Relaxed structures: SnO2

Hydrostatic pressure was applied to SnO2. The atoms and the lattice relaxed at each pressure.

SnO2 (P42/mnm), relaxed in LDA (GPAW):
{"group": "P4_2/mnm", "cell": {"a": 4.708, "c": 3.179}, "sites": [["O", "4f", 0.194, 0.806, 0.5], ["Sn", "2a", 0, 0, 0]]}

SnO2 (P42/mnm), at 5 GPa, relaxed in PBEsol (VASP):
{"group": "P4_2/mnm", "cell": {"a": 4.724, "c": 3.203}, "sites": [["O", "4f", 0.1941, 0.8059, 0.5], ["Sn", "2a", 0, 0, 0]]}

SnO2 (P42/mnm), at 10 GPa, relaxed in PBEsol (VASP):
{"group": "P4_2/mnm", "cell": {"a": 4.681, "c": 3.19}, "sites": [["O", "4f", 0.1944, 0.8056, 0.5], ["Sn", "2a", 0, 0, 0]]}

SnO2 (P42/mnm), at 10 GPa, relaxed in LDA (GPAW):
{"group": "P4_2/mnm", "cell": {"a": 4.625, "c": 3.154}, "sites": [["O", "4f", 0.1945, 0.8055, 0.5], ["Sn", "2a", 0, 0, 0]]}

SnO2 (P42/mnm), at 15 GPa, relaxed in PBEsol (VASP):
{"group": "P4_2/mnm", "cell": {"a": 4.643, "c": 3.178}, "sites": [["O", "4f", 0.1945, 0.8055, 0.5], ["Sn", "2a", 0, 0, 0]]}
